Ga3Al2PSbAs3 (Cm)

Ga3Al2PSbAs3 was derived from Ga3Al2PAs4 (Cm; itself made from GaAs by substitution) by replacing 25% of the As by Sb in an ordered pattern.

The geometry is from PBE (VASP, 450 eV cutoff) under symmetry constraints. Single-point runs followed with the hybrid HSE06@PBE (GPAW). Values from the machine-learned potential PET-OMat-S follow a separate relaxation.

Computing times, on virtual CPUs of a shared server
Method | k-points | One run
PBE (VASP) | 7×7×5 | not given
HSE06@PBE (GPAW) | 4×4×3 | 6.3 min on 4 CPUs
PET-OMat-S | n/a | under 1 s on 1 CPU
One run is the wall time to compute the 10-atom cell from scratch, at fixed geometry with those k-points, plus any analysis of its bands, orbitals and charges, which differs between methods.

The formation energy's elemental references include orthorhombic P.

The crystal is monoclinic (Cm). Its primitive cell in POSCAR format:
Ga3Al2PSbAs3
1.0
10.6371 -2.0481 0.008
10.6371 2.0481 0.008
-1.5717 0 5.5695
Al P Ga Sb As
2 1 3 1 3
Direct
0.996 0.996 0.9621
0.607 0.607 0.6131
0.8967 0.8967 0.6455
0.1998 0.1998 0.2039
0.8037 0.8037 0.8067
0.3936 0.3936 0.4126
0.4988 0.4988 0.2492
0.1015 0.1015 0.8501
0.7042 0.7042 0.4562
0.2987 0.2987 0.0505

Property | Method and value
Band gap (eV) | PBE gives 0.46, HSE06@PBE gives 1.14
Formation energy (eV/atom) | PBE gives −0.340, PET-OMat-S gives −0.330
Volume per atom (Å³) | PBE gives 24.27, PET-OMat-S gives 24.31
Bulk modulus (GPa) | PET-OMat-S gives 60
Harmonic-mean electron mass (m_e) | PBE gives 0.053

In PBE the gap is direct; the valence edge is mainly Sb p and As p; the conduction edge is mainly Ga s and As s.

At 0 K, PET-OMat-S finds no imaginary vibration in a supercell of 20 atoms. Its PBE energy of mixing from Ga3Al2PAs4 and Ga3Al2PSb4 in the Cm structure is +21 meV/atom.